Relaxed structures: InAlPSb

In InAlPSb, one Sb atom in 8 was replaced by Sn or Te. All runs used one cell of 32 atoms, in which the atoms and the lattice relaxed.

InAlPSb (Cc), relaxed in r2SCAN:
{"group": "Cc", "cell": {"a": 8.535, "b": 8.527, "c": 7.275, "beta": 125.03}, "sites": [["Al", "4a", 0.1083, 0.1053, 0.0006], ["In", "4a", 0.1433, 0.3597, 0.4995], ["P", "4a", 0.0113, 0.1122, 0.2501], ["Sb", "4a", 0.4871, 0.1368, 0.2498]]}

InAlPSb (Cc), relaxed in PBEsol:
{"group": "Cc", "cell": {"a": 8.501, "b": 8.49, "c": 7.247, "beta": 125.06}, "sites": [["Al", "4a", 0.1082, 0.1049, 0.0007], ["In", "4a", 0.1436, 0.3596, 0.4995], ["P", "4a", 0.0108, 0.1129, 0.2502], ["Sb", "4a", 0.4874, 0.1367, 0.2496]]}

Sn substituting for Sb in InAlPSb (Cc), 1 in 8, spin-polarized, relaxed in r2SCAN:
32
Lattice="8.5345 -0.0023 -0.075 4.2118 8.5583 5.897 4.2165 -8.5729 5.9147" pbc="T T T"
P 7.551 -1.183 1.393
Sn 3.015 -0.957 1.437
Al 9.402 -1.277 2.9
In 5.458 -0.949 2.874
Al 5.177 3.051 2.93
In 9.735 3.324 2.89
Sb 5.168 -3.307 4.396
P 9.632 -3.126 4.387
Sb 9.449 0.947 4.369
P 5.382 1.166 4.388
Sb 5.234 5.26 4.432
P 9.668 5.442 4.356
In 11.847 -7.63 5.835
Al 11.526 -3.053 5.842
In 11.84 0.927 5.839
Al 11.552 5.507 5.814
Al 7.279 -7.308 5.911
In 7.554 -3.339 5.899
Al 7.26 1.22 5.87
In 7.632 5.224 5.952
Sb 11.568 -5.264 7.327
P 11.765 -1.191 7.322
Sb 11.559 3.304 7.315
P 7.509 -5.443 7.38
Sb 7.293 -0.971 7.374
P 7.493 3.069 7.354
Al 13.64 -1.261 8.801
In 9.689 -0.946 8.847
Al 9.373 3.029 8.82
In 13.946 3.324 8.792
Sb 13.661 0.953 10.277
P 9.618 1.181 10.313

Sn substituting for Sb in InAlPSb (Cc), 1 in 8, spin-polarized, relaxed in PBEsol:
32
Lattice="8.4947 0.0032 -0.063 4.2059 8.5086 5.8972 4.1995 -8.5106 5.9047" pbc="T T T"
P 7.513 -1.169 1.412
Sn 3.024 -0.935 1.449
Al 9.37 -1.262 2.904
In 5.414 -0.923 2.873
Al 5.151 3.019 2.928
In 9.697 3.309 2.898
Sb 5.165 -3.275 4.395
P 9.595 -3.102 4.395
Sb 9.424 0.949 4.381
P 5.378 1.155 4.4
Sb 5.208 5.215 4.425
P 9.619 5.404 4.368
In 11.797 -7.581 5.84
Al 11.487 -3.024 5.843
In 11.807 0.933 5.845
Al 11.502 5.488 5.823
Al 7.232 -7.255 5.891
In 7.529 -3.311 5.898
Al 7.244 1.237 5.877
In 7.584 5.226 5.943
Sb 11.524 -5.226 7.329
P 11.719 -1.167 7.324
Sb 11.523 3.293 7.324
P 7.471 -5.401 7.368
Sb 7.273 -0.953 7.371
P 7.467 3.083 7.352
Al 13.586 -1.245 8.805
In 9.658 -0.939 8.844
Al 9.34 3.025 8.815
In 13.899 3.319 8.797
Sb 13.616 0.961 10.282
P 9.576 1.175 10.298

Te substituting for Sb in InAlPSb (Cc), 1 in 8, relaxed in r2SCAN:
32
Lattice="8.5874 -0.01 -0.1009 4.2124 8.5484 5.9151 4.2322 -8.5399 5.8886" pbc="T T T"
P 7.615 -1.178 1.365
Te 3.085 -0.974 1.458
Al 9.436 -1.229 2.883
Al 5.187 3.048 2.916
In 9.784 3.342 2.858
In 5.61 -0.942 2.978
P 9.71 -3.095 4.328
Sb 5.182 -3.319 4.404
Sb 9.488 0.974 4.355
P 5.388 1.192 4.405
Sb 5.173 5.252 4.413
P 9.707 5.459 4.36
In 11.909 -7.582 5.797
Al 7.315 -7.25 5.829
In 7.611 -3.323 5.844
Al 11.588 -3.023 5.803
In 11.893 0.933 5.815
In 7.603 5.087 5.797
Al 11.588 5.494 5.825
Al 7.287 1.223 5.861
P 7.524 -5.441 7.349
Sb 11.604 -5.228 7.3
P 11.814 -1.177 7.295
Sb 11.591 3.294 7.316
Sb 7.31 -0.968 7.362
P 7.506 3.062 7.382
Al 13.703 -1.235 8.75
In 9.727 -0.923 8.808
Al 9.412 3.03 8.826
In 13.993 3.325 8.774
Sb 13.71 0.95 10.269
P 9.63 1.177 10.322

Te substituting for Sb in InAlPSb (Cc), 1 in 8, relaxed in PBEsol:
32
Lattice="8.5522 -0.008 -0.0945 4.2012 8.5093 5.8873 4.217 -8.5061 5.8714" pbc="T T T"
P 7.58 -1.163 1.363
Te 3.085 -0.973 1.456
Al 9.4 -1.226 2.876
Al 5.17 3.035 2.903
In 9.749 3.33 2.857
In 5.593 -0.944 2.975
P 9.668 -3.09 4.316
Sb 9.456 0.972 4.343
P 9.663 5.431 4.347
Sb 5.164 -3.31 4.394
P 5.364 1.182 4.385
Sb 5.156 5.234 4.394
In 11.864 -7.552 5.782
Al 7.286 -7.217 5.816
In 7.584 -3.311 5.823
Al 11.539 -3.009 5.788
In 11.852 0.923 5.793
Al 7.258 1.219 5.835
In 7.572 5.067 5.777
Al 11.541 5.471 5.806
P 7.492 -5.407 7.329
Sb 11.569 -5.207 7.279
P 11.766 -1.166 7.272
Sb 7.289 -0.967 7.336
Sb 11.559 3.274 7.288
P 7.477 3.053 7.353
Al 13.65 -1.237 8.721
In 13.947 3.305 8.748
In 9.696 -0.921 8.778
Al 9.383 3.008 8.789
Sb 13.665 0.943 10.234
P 9.594 1.162 10.283
